Relaxed structures: Li3CuCl4

One point defect at a time was put into Li3CuCl4: Li vacancy (site 3 of 3); Cl vacancy (site 3 of 4); Cu vacancy. The perfect cell has 32 atoms. Its lattice was held, and the atoms relaxed.

A neutral Li vacancy (site 3 of 3) in Li3CuCl4 (R3m), 32-atom cell, spin-polarized, relaxed in r2SCAN:
{"group": "R3m", "cell": {"a": 7.69, "c": 37.544}, "sites": [["Cl", "3a", 0, 0, 0.1897], ["Cl", "3a", 0, 0, 0.4355], ["Cl", "3a", 0, 0, 0.6874], ["Cl", "3a", 0, 0, 0.9372], ["Cl", "9b", 0.0014, 0.5007, 0.6868], ["Cl", "9b", 0.1668, 0.3336, 0.5222], ["Cl", "9b", 0.1669, 0.3339, 0.7714], ["Cl", "9b", 0.1673, 0.3347, 0.2703], ["Cu", "3a", 0, 0, 0.2507], ["Cu", "9b", 0.1682, 0.3363, 0.5816], ["Li", "3a", 0, 0, 0.0022], ["Li", "3a", 0, 0, 0.7519], ["Li", "9b", 0.0006, 0.5003, 0.0023], ["Li", "9b", 0.0055, 0.5028, 0.5013], ["Li", "9b", 0.1698, 0.3396, 0.0856]]}

A neutral Li vacancy (site 3 of 3) in Li3CuCl4 (R3m), 32-atom cell, spin-polarized, relaxed in PBEsol:
{"group": "R3m", "cell": {"a": 7.631, "c": 37.3}, "sites": [["Cl", "3a", 0, 0, 0.0635], ["Cl", "3a", 0, 0, 0.3127], ["Cl", "3a", 0, 0, 0.5642], ["Cl", "3a", 0, 0, 0.8099], ["Cl", "9b", 0.0006, 0.5003, 0.5617], ["Cl", "9b", 0.0012, 0.5006, 0.0636], ["Cl", "9b", 0.1674, 0.3348, 0.6466], ["Cl", "9b", 0.1677, 0.3355, 0.1441], ["Cu", "3a", 0, 0, 0.7491], ["Cu", "9b", 0.0029, 0.5015, 0.7515], ["Li", "3a", 0, 0, 0.2481], ["Li", "3a", 0, 0, 0.9983], ["Li", "9b", 0.0061, 0.503, 0.2479], ["Li", "9b", 0.167, 0.334, 0.3315], ["Li", "9b", 0.1696, 0.3393, 0.8316]]}

A neutral Li vacancy (site 3 of 3) in Li3CuCl4 (R3m), 32-atom cell, spin-polarized, relaxed in r2SCAN+rVV10:
{"group": "R3m", "cell": {"a": 7.643, "c": 37.295}, "sites": [["Cl", "3a", 0, 0, 0.1896], ["Cl", "3a", 0, 0, 0.4366], ["Cl", "3a", 0, 0, 0.6873], ["Cl", "3a", 0, 0, 0.9372], ["Cl", "9b", 0.001, 0.5005, 0.6869], ["Cl", "9b", 0.0027, 0.5014, 0.1885], ["Cl", "9b", 0.167, 0.334, 0.7713], ["Cl", "9b", 0.1675, 0.3349, 0.2705], ["Cu", "3a", 0, 0, 0.2508], ["Cu", "9b", 0.1681, 0.3363, 0.5815], ["Li", "3a", 0, 0, 0.0023], ["Li", "3a", 0, 0, 0.7518], ["Li", "9b", 0.0006, 0.5003, 0.0022], ["Li", "9b", 0.0057, 0.5028, 0.5012], ["Li", "9b", 0.1702, 0.3405, 0.0856]]}

A neutral Cl vacancy (site 3 of 4) in Li3CuCl4 (R3m), 32-atom cell, spin-polarized, relaxed in r2SCAN:
{"group": "R3m", "cell": {"a": 7.69, "c": 37.544}, "sites": [["Cl", "3a", 0, 0, 0.1875], ["Cl", "3a", 0, 0, 0.437], ["Cl", "3a", 0, 0, 0.6889], ["Cl", "9b", 0.0027, 0.5013, 0.6884], ["Cl", "9b", 0.1669, 0.3337, 0.7701], ["Cl", "9b", 0.167, 0.3341, 0.2718], ["Cl", "9b", 0.1674, 0.3348, 0.5217], ["Cu", "3a", 0, 0, 0.751], ["Cu", "9b", 0.1671, 0.3341, 0.0838], ["Li", "3a", 0, 0, 0.2506], ["Li", "3a", 0, 0, 0.5007], ["Li", "3a", 0, 0, 0.9989], ["Li", "9b", 0.0004, 0.5002, 0.5], ["Li", "9b", 0.1667, 0.3335, 0.3351], ["Li", "9b", 0.172, 0.344, 0.585]]}

A neutral Cl vacancy (site 3 of 4) in Li3CuCl4 (R3m), 32-atom cell, spin-polarized, relaxed in PBEsol:
{"group": "R3m", "cell": {"a": 7.631, "c": 37.3}, "sites": [["Cl", "3a", 0, 0, 0.3106], ["Cl", "3a", 0, 0, 0.5637], ["Cl", "3a", 0, 0, 0.8127], ["Cl", "9b", 0.0003, 0.5002, 0.5639], ["Cl", "9b", 0.0008, 0.5004, 0.0613], ["Cl", "9b", 0.0013, 0.5006, 0.8118], ["Cl", "9b", 0.1681, 0.3361, 0.6444], ["Cu", "3a", 0, 0, 0.2488], ["Cu", "9b", 0.0007, 0.5003, 0.2493], ["Li", "3a", 0, 0, 0.0003], ["Li", "3a", 0, 0, 0.4998], ["Li", "3a", 0, 0, 0.7495], ["Li", "9b", 0.0002, 0.5001, 0.998], ["Li", "9b", 0.0092, 0.5046, 0.7484], ["Li", "9b", 0.167, 0.334, 0.8337]]}

A neutral Cl vacancy (site 3 of 4) in Li3CuCl4 (R3m), 32-atom cell, spin-polarized, relaxed in r2SCAN+rVV10:
{"group": "R3m", "cell": {"a": 7.643, "c": 37.295}, "sites": [["Cl", "3a", 0, 0, 0.1874], ["Cl", "3a", 0, 0, 0.4371], ["Cl", "3a", 0, 0, 0.6888], ["Cl", "9b", 0.0033, 0.5016, 0.6883], ["Cl", "9b", 0.1668, 0.3337, 0.7703], ["Cl", "9b", 0.1672, 0.3343, 0.2718], ["Cl", "9b", 0.1674, 0.3348, 0.5217], ["Cu", "3a", 0, 0, 0.751], ["Cu", "9b", 0.1669, 0.3338, 0.0838], ["Li", "3a", 0, 0, 0.2506], ["Li", "3a", 0, 0, 0.5008], ["Li", "3a", 0, 0, 0.9982], ["Li", "9b", 0.0001, 0.5, 0.0017], ["Li", "9b", 0.0005, 0.5003, 0.5001], ["Li", "9b", 0.1731, 0.3463, 0.5852]]}

A neutral Cu vacancy in Li3CuCl4 (R3m), 32-atom cell, spin-polarized, relaxed in r2SCAN:
{"group": "R3m", "cell": {"a": 7.69, "c": 37.544}, "sites": [["Cl", "3a", 0, 0, 0.1881], ["Cl", "3a", 0, 0, 0.4384], ["Cl", "3a", 0, 0, 0.6881], ["Cl", "3a", 0, 0, 0.935], ["Cl", "9b", 0.0007, 0.5003, 0.4382], ["Cl", "9b", 0.0007, 0.5003, 0.6871], ["Cl", "9b", 0.1672, 0.3345, 0.5225], ["Cl", "9b", 0.1697, 0.3395, 0.2703], ["Cu", "9b", 0.0107, 0.5053, 0.2519], ["Li", "3a", 0, 0, 0.0006], ["Li", "3a", 0, 0, 0.5014], ["Li", "3a", 0, 0, 0.7511], ["Li", "9b", 0.0012, 0.5006, 0.7507], ["Li", "9b", 0.1675, 0.335, 0.3332], ["Li", "9b", 0.1721, 0.3442, 0.8351]]}

A neutral Cu vacancy in Li3CuCl4 (R3m), 32-atom cell, spin-polarized, relaxed in PBEsol:
{"group": "R3m", "cell": {"a": 7.631, "c": 37.3}, "sites": [["Cl", "3a", 0, 0, 0.0658], ["Cl", "3a", 0, 0, 0.3118], ["Cl", "3a", 0, 0, 0.5614], ["Cl", "3a", 0, 0, 0.8112], ["Cl", "9b", 0.0015, 0.5008, 0.8105], ["Cl", "9b", 0.0074, 0.5037, 0.0634], ["Cl", "9b", 0.1669, 0.3337, 0.8949], ["Cl", "9b", 0.167, 0.334, 0.6464], ["Cu", "9b", 0.1716, 0.3432, 0.0814], ["Li", "3a", 0, 0, 0.2488], ["Li", "3a", 0, 0, 0.4982], ["Li", "3a", 0, 0, 0], ["Li", "9b", 0.0025, 0.5012, 0.0003], ["Li", "9b", 0.0112, 0.5056, 0.498], ["Li", "9b", 0.1672, 0.3344, 0.5827]]}

A neutral Cu vacancy in Li3CuCl4 (R3m), 32-atom cell, spin-polarized, relaxed in r2SCAN+rVV10:
{"group": "R3m", "cell": {"a": 7.643, "c": 37.295}, "sites": [["Cl", "3a", 0, 0, 0.1878], ["Cl", "3a", 0, 0, 0.4351], ["Cl", "3a", 0, 0, 0.6892], ["Cl", "3a", 0, 0, 0.9383], ["Cl", "9b", 0.0004, 0.5002, 0.9384], ["Cl", "9b", 0.0007, 0.5003, 0.187], ["Cl", "9b", 0.1672, 0.3345, 0.0224], ["Cl", "9b", 0.1678, 0.3355, 0.7701], ["Cu", "9b", 0.0109, 0.5055, 0.752], ["Li", "3a", 0, 0, 0.0014], ["Li", "3a", 0, 0, 0.251], ["Li", "3a", 0, 0, 0.5005], ["Li", "9b", 0.0013, 0.5006, 0.2506], ["Li", "9b", 0.1673, 0.3346, 0.833], ["Li", "9b", 0.1725, 0.345, 0.3353]]}
